Orthorhombic HfTaTi2Si4 from first principles

The starting structure is that of TiSi (Pmm2), with 1/4 of the Ti replaced by Ta and 1/4 of the Ti replaced by Hf in one ordered arrangement.

The geometry is from PBE (VASP, 500 eV cutoff) under symmetry constraints.

Computing times, on virtual CPUs of a shared server
Method | k-points | One run
PBE (VASP) | 11×5×9 | 3.1 min on 2 CPUs
r2SCAN (VASP) | 11×5×9 | 2.3 min on 6 CPUs
One run is the wall time to compute the 8-atom cell from scratch, at fixed geometry with those k-points, plus any analysis of its bands, orbitals and charges, which differs between methods.

A machine-learned potential finds that this structure, once disturbed, distorts and gains at least 265 meV per atom. The density of states is a broadened average over interpolated bands, and can be 20% or more from the value at the Fermi level itself.

data_HfTaTi2Si4
_symmetry_space_group_name_H-M 'Pmmm'
_symmetry_Int_Tables_number 47
_cell_length_a 3.674
_cell_length_b 4.517
_cell_length_c 7.585
_cell_angle_alpha 90
_cell_angle_beta 90
_cell_angle_gamma 90
loop_
_atom_site_label
_atom_site_fract_x
_atom_site_fract_y
_atom_site_fract_z
Si1 0 0 0.2457
Si2 0.5 0.5 0.2449
Ti1 0.5 0 0.5
Ti2 0.5 0 0
Hf1 0 0.5 0.5
Ta1 0 0.5 0

Method | Formation energy (eV/atom) | Volume per atom (Å³) | Density of states at E_F (states/eV per atom)
PBE | −0.422 | 15.73 | 0.58

It has no band gap in PBE. The machine-learned potential SevenNet-l3i5 has no result, as it relaxes the parent to another structure.